RuCoPd2 (R-3m)

This crystal was modelled from RuCoNi2 (R-3m; itself made from Co by substitution) by replacing Ni by Pd.

The geometry is from PBE (Quantum ESPRESSO, 45 Ry cutoff) under symmetry constraints. Single-point runs followed with r2SCAN+rVV10 (VASP). Values from the machine-learned potential SevenNet-l3i5 follow a separate relaxation.

Computing times, on virtual CPUs of a shared server
Method | k-points | One run
PBE (Quantum ESPRESSO) | 15×15×15 | 4.1 min on 16 CPUs
r2SCAN+rVV10 (VASP) | 15×15×15 | not given
SevenNet-l3i5 | n/a | under 1 s on 1 CPU
One run is the wall time to compute the 4-atom cell from scratch, at fixed geometry with those k-points, plus any analysis of its bands, orbitals and charges, which differs between methods.

The density of states is a broadened average over interpolated bands, and can be 20% or more from the value at the Fermi level itself. The Fermi velocity is from interpolated bands, which at times puts it 10 to 20% too low. The spins were started parallel, and another order may lie lower.

Property | PBE | SevenNet-l3i5 | r2SCAN+rVV10
Formation energy (eV/atom) | 0.180 | 0.159 | n/a
Spin moment per atom (μB) | 0.55 | n/a | 0.80
Volume per atom (Å³) | 13.97 | 14.00 | n/a
Bulk modulus (GPa) | n/a | 212 | n/a
Density of states at E_F (states/eV per atom) | 1.32 | n/a | 1.18
Mean Fermi velocity (10⁵ m/s) | 3.1 | n/a | 3.4

It has no band gap in PBE, and the states at the Fermi level are mainly Ru d, Co d and Pd d.

At 0 K, SevenNet-l3i5 finds it unstable, with imaginary vibration in a supercell of 64 atoms (down to 60i cm⁻¹). In PBE it is unstable against its elements.

data_RuCoPd2
_symmetry_space_group_name_H-M 'R-3m'
_symmetry_Int_Tables_number 166
_cell_length_a 2.709
_cell_length_b 2.709
_cell_length_c 26.361
_cell_angle_alpha 90
_cell_angle_beta 90
_cell_angle_gamma 120
loop_
_atom_site_label
_atom_site_fract_x
_atom_site_fract_y
_atom_site_fract_z
Co1 0 0 0
Pd1 0 0 0.2524
Ru1 0 0 0.5